Relaxed structures: MnNiO3

In MnNiO3, every Ni atom was replaced by Ti, V or Co. Each began in the structure of MnNiO3, and the atoms and the lattice relaxed within its symmetry.

MnNiO3 (R-3), spin-polarized, relaxed in PBE (our DFT code):
{"group": "R-3", "cell": {"a": 4.909, "c": 13.585}, "sites": [["Mn", "6c", 0, 0, 0.1543], ["Ni", "6c", 0, 0, 0.3547], ["O", "18f", 0.0154, 0.7011, 0.7545]]}

MnNiO3 (R-3), spin-polarized, relaxed in r2SCAN+rVV10 (our DFT code):
{"group": "R-3", "cell": {"a": 4.869, "c": 13.464}, "sites": [["Mn", "6c", 0, 0, 0.1554], ["Ni", "6c", 0, 0, 0.3549], ["O", "18f", 0.0168, 0.3147, 0.7547]]}

MnTiO3 (R-3), spin-polarized, relaxed in PBE (our DFT code):
{"group": "R-3", "cell": {"a": 5.161, "c": 14.257}, "sites": [["Mn", "6c", 0, 0, 0.1399], ["O", "18f", 0.0153, 0.3735, 0.9217], ["Ti", "6c", 0, 0, 0.3534]]}

MnVO3 (R-3), spin-polarized, relaxed in PBE (our DFT code):
{"group": "R-3", "cell": {"a": 5.02, "c": 14.181}, "sites": [["Mn", "6c", 0, 0, 0.1447], ["O", "18f", 0.0124, 0.3647, 0.922], ["V", "6c", 0, 0, 0.3485]]}

MnCoO3 (R-3), spin-polarized, relaxed in PBE (our DFT code):
{"group": "R-3", "cell": {"a": 4.892, "c": 13.848}, "sites": [["Co", "6c", 0, 0, 0.357], ["Mn", "6c", 0, 0, 0.155], ["O", "18f", 0.0149, 0.698, 0.7549]]}

MnCoO3 (R-3), spin-polarized, relaxed in PBE+U (SIESTA):
{"group": "R-3", "cell": {"a": 5.018, "c": 13.813}, "sites": [["Co", "6c", 0, 0, 0.3627], ["Mn", "6c", 0, 0, 0.1545], ["O", "18f", 0.0107, 0.3113, 0.753]]}

MnVO3 (R-3), held on the lattice of MnNiO3, spin-polarized, relaxed in PBE (our DFT code):
{"group": "R-3", "cell": {"a": 4.909, "c": 13.585}, "sites": [["Mn", "6c", 0, 0, 0.1495], ["O", "18f", 0.0098, 0.6901, 0.2525], ["V", "6c", 0, 0, 0.347]]}
